Relaxed structures: Hf2Ta3Nb2C7

The amount of Si in Hf2Ta3Nb2C7 was varied, by putting it in place of one C atom (next to 3 Nb and 3 Ta) in cells of 42 and 14 atoms. In each cell the atoms and the lattice relaxed.

Hf2Ta3Nb2C7 (R-3m), relaxed in r2SCAN+SOC:
{"group": "R-3m", "cell": {"a": 3.19, "c": 54.769}, "sites": [["C", "3b", 0, 0, 0.5], ["C", "6c", 0, 0, 0.073], ["C", "6c", 0, 0, 0.213], ["C", "6c", 0, 0, 0.3566], ["Hf", "6c", 0, 0, 0.2852], ["Nb", "6c", 0, 0, 0.43], ["Ta", "3a", 0, 0, 0], ["Ta", "6c", 0, 0, 0.1428]]}

Hf2Ta3Nb2C7 (R-3m), relaxed in HSE06:
{"group": "R-3m", "cell": {"a": 3.181, "c": 54.608}, "sites": [["C", "3b", 0, 0, 0.5], ["C", "6c", 0, 0, 0.0733], ["C", "6c", 0, 0, 0.2131], ["C", "6c", 0, 0, 0.3566], ["Hf", "6c", 0, 0, 0.285], ["Nb", "6c", 0, 0, 0.4302], ["Ta", "3a", 0, 0, 0], ["Ta", "6c", 0, 0, 0.1429]]}

Si substituting for C (next to 3 Nb and 3 Ta) in Hf2Ta3Nb2C7 (R-3m), 4.76% Si, relaxed in r2SCAN:
42
Lattice="4.8258 -2.7862 -0.0012 4.8252 2.7851 -0.0006 -1.6119 0.9306 18.3955" pbc="T T T"
C 1.61 -0.928 1.233
C 4.825 -0.931 1.233
C 3.217 1.857 1.233
Hf 3.217 -1.857 2.584
Hf 1.608 0.929 2.585
Hf 4.825 0.928 2.622
C 6.424 0.005 3.949
C 3.227 0.006 3.95
C 4.825 2.773 3.95
Nb 4.828 -1.082 5.237
Nb 1.742 -0.855 5.238
Nb 3.088 1.931 5.235
C 3.216 -1.856 6.647
C 1.606 0.929 6.647
Si 4.825 0.928 6.614
Ta 3.071 -0.076 7.993
Ta 6.569 -0.079 7.995
Ta -0.007 0.164 7.994
C 4.823 -0.896 9.271
C 3.242 1.842 9.273
C 6.404 1.842 9.271
Ta 4.825 0.928 10.527
Ta 1.609 0.929 10.598
Ta 8.042 0.927 10.597
C -0.002 0.004 11.801
C 3.212 0 11.801
C 6.434 -0.001 11.801
Nb 4.822 -0.917 13.09
Nb 3.221 1.854 13.095
Nb 6.421 1.853 13.09
C 1.606 0.931 14.384
C 4.823 0.929 14.381
C 8.039 0.928 14.382
Hf -0.001 0.003 15.729
Hf 3.214 -0.001 15.729
Hf 6.432 0.001 15.728
C 1.606 -0.927 17.096
C 4.823 -0.927 17.095
C 3.213 1.859 17.099
Ta 1.607 0.931 18.364
Ta 4.821 0.93 18.361
Ta 8.039 0.927 18.363

Si substituting for C (next to 3 Nb and 3 Ta) in Hf2Ta3Nb2C7 (R-3m), 4.76% Si, relaxed in PBEsol:
42
Lattice="4.7943 -2.768 -0.0009 4.7934 2.7664 -0.0004 -1.6006 0.9241 18.2883" pbc="T T T"
C 1.599 -0.922 1.226
C 4.794 -0.925 1.225
C 3.196 1.844 1.225
Hf 3.196 -1.845 2.57
Hf 1.598 0.923 2.571
Hf 4.793 0.922 2.599
C 3.214 0.01 3.931
C 6.374 0.009 3.929
C 4.793 2.745 3.931
Nb 4.797 -1.074 5.195
Nb 1.73 -0.85 5.196
Nb 3.067 1.919 5.194
C 3.195 -1.844 6.6
C 1.596 0.922 6.601
Si 4.793 0.922 6.568
Ta 3.057 -0.074 7.958
Ta 6.523 -0.077 7.96
Ta -0.006 0.157 7.959
C 4.792 -0.886 9.218
C 3.226 1.827 9.219
C 6.358 1.826 9.218
Ta 1.598 0.923 10.526
Ta 4.792 0.922 10.476
Ta 7.989 0.92 10.525
C -0.002 0.004 11.741
C 3.191 -0.001 11.741
C 6.393 -0.001 11.741
Nb 4.791 -0.915 13.02
Nb 3.198 1.843 13.024
Nb 6.383 1.842 13.02
C 1.596 0.924 14.297
C 4.792 0.922 14.294
C 7.987 0.922 14.296
Hf -0.001 0.002 15.638
Hf 3.193 -0.001 15.638
Hf 6.39 0 15.637
C 1.596 -0.922 16.995
C 4.792 -0.922 16.995
C 3.192 1.846 16.998
Ta 1.596 0.924 18.257
Ta 4.791 0.923 18.254
Ta 7.987 0.921 18.256

Si substituting for C (next to 3 Nb and 3 Ta) in Hf2Ta3Nb2C7 (R-3m), 4.76% Si, relaxed in HSE06:
42
Lattice="4.8109 -2.7776 -0.0012 4.8105 2.7769 -0.0006 -1.6071 0.9279 18.3322" pbc="T T T"
C 1.605 -0.925 1.231
C 4.81 -0.928 1.23
C 3.207 1.851 1.231
Hf 3.207 -1.851 2.581
Hf 1.602 0.926 2.582
Hf 4.809 0.926 2.62
C 3.217 0.006 3.953
C 6.405 0.005 3.954
C 4.81 2.766 3.953
Nb 4.812 -1.087 5.232
Nb 1.744 -0.847 5.232
Nb 3.072 1.929 5.228
C 3.206 -1.85 6.619
C 1.601 0.926 6.62
Si 4.81 0.926 6.588
Ta 3.06 -0.078 7.96
Ta 6.552 -0.08 7.961
Ta -0.006 0.166 7.961
C 4.809 -0.894 9.237
C 3.231 1.838 9.239
C 6.386 1.837 9.237
Ta 4.811 0.925 10.493
Ta 1.603 0.926 10.564
Ta 8.017 0.925 10.563
C -0.002 0.003 11.764
C 3.203 0 11.763
C 6.413 0 11.764
Nb 4.807 -0.913 13.035
Nb 3.211 1.849 13.039
Nb 6.401 1.848 13.035
C 1.601 0.928 14.319
C 4.808 0.927 14.316
C 8.014 0.926 14.318
Hf -0.001 0.003 15.668
Hf 3.204 -0.001 15.667
Hf 6.412 0.001 15.667
C 1.601 -0.924 17.036
C 4.808 -0.925 17.035
C 3.203 1.854 17.04
Ta 1.602 0.929 18.301
Ta 4.806 0.928 18.299
Ta 8.014 0.925 18.3

Si substituting for C (next to 3 Nb and 3 Ta) in Hf2Ta3Nb2C7 (R-3m), 14.3% Si, relaxed in r2SCAN:
14
Lattice="-3.1792 0 0 1.5896 -2.7533 0 1.5896 0.9178 19.7804" pbc="T T T"
C -1.59 -0.918 1.054
Hf 0 -1.836 2.44
C 0 0 3.825
Nb -1.59 -0.918 5.007
Si 0 -1.836 7.132
Ta 0 0 9.238
C 1.59 -0.918 10.385
Ta 0 -1.836 11.697
C 0 0 12.956
Nb 1.59 -0.918 14.279
C 0 -1.836 15.557
Hf 0 0 16.911
C 1.59 -0.918 18.301
Ta 0 -1.836 19.571

Si substituting for C (next to 3 Nb and 3 Ta) in Hf2Ta3Nb2C7 (R-3m), 14.3% Si, relaxed in PBEsol:
14
Lattice="-3.1576 0 0 1.5788 -2.7345 0 1.5788 0.9115 19.6933" pbc="T T T"
C -1.579 -0.912 1.047
Hf 0 -1.823 2.424
C 0 0 3.803
Nb -1.579 -0.912 4.978
Si 0 -1.823 7.093
Ta 0 0 9.201
C 1.579 -0.912 10.349
Ta 0 -1.823 11.649
C 0 0 12.91
Nb 1.579 -0.912 14.223
C 0 -1.823 15.487
Hf 0 0 16.836
C 1.579 -0.912 18.218
Ta 0 -1.823 19.482

Si substituting for C (next to 3 Nb and 3 Ta) in Hf2Ta3Nb2C7 (R-3m), 14.3% Si, relaxed in r2SCAN+SOC:
14
Lattice="-3.1777 0 0 1.5889 -2.752 0 1.5889 0.9173 19.7771" pbc="T T T"
C -1.589 -0.917 1.053
Hf 0 -1.835 2.438
C 0 0 3.822
Nb -1.589 -0.917 5.003
Si 0 -1.835 7.131
Ta 0 0 9.236
C 1.589 -0.917 10.385
Ta 0 -1.835 11.695
C 0 0 12.955
Nb 1.589 -0.917 14.279
C 0 -1.835 15.557
Hf 0 0 16.909
C 1.589 -0.917 18.298
Ta 0 -1.835 19.568

Si substituting for C (next to 3 Nb and 3 Ta) in Hf2Ta3Nb2C7 (R-3m), 14.3% Si, relaxed in HSE06:
14
Lattice="-3.1631 0 0 1.5816 -2.7393 0 1.5816 0.9131 19.8118" pbc="T T T"
C -1.582 -0.913 1.043
Hf 0 -1.826 2.438
C 0 0 3.825
Nb -1.582 -0.913 4.997
Si 0 -1.826 7.132
Ta 0 0 9.266
C 1.582 -0.913 10.424
Ta 0 -1.826 11.73
C 0 0 12.995
Nb 1.582 -0.913 14.311
C 0 -1.826 15.574
Hf 0 0 16.931
C 1.582 -0.913 18.329
Ta 0 -1.826 19.594
